Relaxed structures: CaMnFeP2

Biaxial strain was applied to CaMnFeP2 in the (001) plane. Positive strain is tensile. The atoms and the rest of the lattice relaxed, so that the only stress is the imposed one.

CaMnFeP2 (I-4m2), -2% biaxial strain in the (001) plane, relaxed in PBEsol (Quantum ESPRESSO):
{"group": "I-4m2", "cell": {"a": 3.746, "c": 9.874}, "sites": [["Ca", "2b", 0, 0, 0.5], ["Fe", "2d", 0, 0.5, 0.75], ["Mn", "2c", 0, 0.5, 0.25], ["P", "4e", 0, 0, 0.1376]]}

CaMnFeP2 (I-4m2), -1% biaxial strain in the (001) plane, relaxed in PBEsol (Quantum ESPRESSO):
{"group": "I-4m2", "cell": {"a": 3.785, "c": 9.756}, "sites": [["Ca", "2b", 0, 0, 0.5], ["Fe", "2d", 0, 0.5, 0.75], ["Mn", "2c", 0, 0.5, 0.25], ["P", "4e", 0, 0, 0.1383]]}

CaMnFeP2 (I-4m2), +1% biaxial strain in the (001) plane, relaxed in PBEsol (Quantum ESPRESSO):
{"group": "I-4m2", "cell": {"a": 3.861, "c": 9.566}, "sites": [["Ca", "2b", 0, 0, 0.5], ["Fe", "2d", 0, 0.5, 0.75], ["Mn", "2c", 0, 0.5, 0.25], ["P", "4e", 0, 0, 0.1401]]}

CaMnFeP2 (I-4m2), +2% biaxial strain in the (001) plane, relaxed in PBEsol (Quantum ESPRESSO):
{"group": "I-4m2", "cell": {"a": 3.899, "c": 9.49}, "sites": [["Ca", "2b", 0, 0, 0.5], ["Fe", "2d", 0, 0.5, 0.75], ["Mn", "2c", 0, 0.5, 0.25], ["P", "4e", 0, 0, 0.141]]}

CaMnFeP2 (I-4m2), +2% biaxial strain in the (001) plane, other dimensions held, relaxed in PBEsol (Quantum ESPRESSO):
{"group": "I-4m2", "cell": {"a": 3.899, "c": 9.655}, "sites": [["Ca", "2b", 0, 0, 0.5], ["Fe", "2d", 0, 0.5, 0.75], ["Mn", "2c", 0, 0.5, 0.25], ["P", "4e", 0, 0, 0.1428]]}
